Relaxed structures: LiInF4

Films of LiInF4 with (010) faces were cut to different thicknesses. Each has the bulk's composition, and bare surfaces. The in-plane lattice was held at the bulk's, and all atoms relaxed.

LiInF4 (Pbcn), relaxed in PBEsol (VASP):
{"group": "Pbcn", "cell": {"a": 4.76, "b": 11.751, "c": 4.998}, "sites": [["F", "8d", 0.2271, 0.1913, 0.4158], ["F", "8d", 0.2359, 0.0564, 0.9314], ["In", "4c", 0, 0.3318, 0.25], ["Li", "4c", 0, 0.0554, 0.25]]}

The (010) surface of LiInF4 (Pbcn), 5.9 Å film, relaxed in PBEsol (VASP):
12
Lattice="4.9974 0 0 0 4.7605 0 0 0 17.4959" pbc="T T F"
F 0.198 1.277 6.454
F 2.301 3.484 6.454
Li 3.748 2.38 6.963
In 1.249 0 7.6
F 2.94 1.114 8.153
F 4.556 3.646 8.153
F 0.441 1.114 9.343
F 2.058 3.646 9.343
In 3.748 0 9.896
Li 1.249 2.38 10.533
F 2.697 1.277 11.042
F 4.799 3.484 11.042

The (010) surface of LiInF4 (Pbcn), 11.7 Å film, relaxed in PBEsol (VASP):
24
Lattice="4.9974 0 0 0 4.7605 0 0 0 23.3706" pbc="T T F"
F 4.92 1.035 6.448
F 2.576 3.726 6.448
Li 3.748 2.38 7.048
In 1.249 0 7.539
F 2.44 1.546 8.169
F 0.059 3.215 8.169
F 0.108 0.825 9.407
Li 1.249 2.38 9.444
F 2.391 3.935 9.407
In 3.748 0 10.69
F 2.384 1.607 11.027
F 0.115 3.153 11.027
F 4.882 0.773 12.344
F 2.614 3.987 12.344
In 1.249 2.38 12.68
Li 3.748 0 13.926
F 2.606 1.555 13.964
F 4.89 3.205 13.964
F 4.939 0.835 15.201
F 2.557 3.926 15.201
In 3.748 2.38 15.831
Li 1.249 0 16.322
F 2.421 1.345 16.922
F 0.077 3.415 16.922

The (010) surface of LiInF4 (Pbcn), 17.6 Å film, relaxed in PBEsol (VASP):
36
Lattice="4.9974 0 0 0 4.7605 0 0 0 29.2454" pbc="T T F"
F 4.923 1.039 6.435
F 2.573 3.722 6.435
Li 3.748 2.38 7.041
In 1.249 0 7.526
F 2.441 1.54 8.16
F 0.058 3.22 8.16
F 0.085 0.846 9.383
Li 1.249 2.38 9.43
F 2.414 3.914 9.383
In 3.748 0 10.676
F 2.279 1.501 11.008
F 0.22 3.26 11.008
F 4.683 0.966 12.349
F 2.813 3.795 12.349
In 1.249 2.38 12.666
Li 3.748 0 13.956
F 2.179 1.148 13.987
F 0.32 3.613 13.987
Li 1.249 0 15.29
F 4.678 1.148 15.258
F 2.818 3.613 15.258
In 3.748 2.38 16.579
F 2.184 0.966 16.896
F 0.314 3.795 16.896
F 4.778 1.501 18.237
F 2.718 3.26 18.237
In 1.249 0 18.57
Li 3.748 2.38 19.816
F 2.583 0.846 19.862
F 4.913 3.914 19.862
F 4.939 1.54 21.085
F 2.557 3.22 21.085
In 3.748 0 21.72
Li 1.249 2.38 22.205
F 2.424 1.039 22.811
F 0.075 3.722 22.811
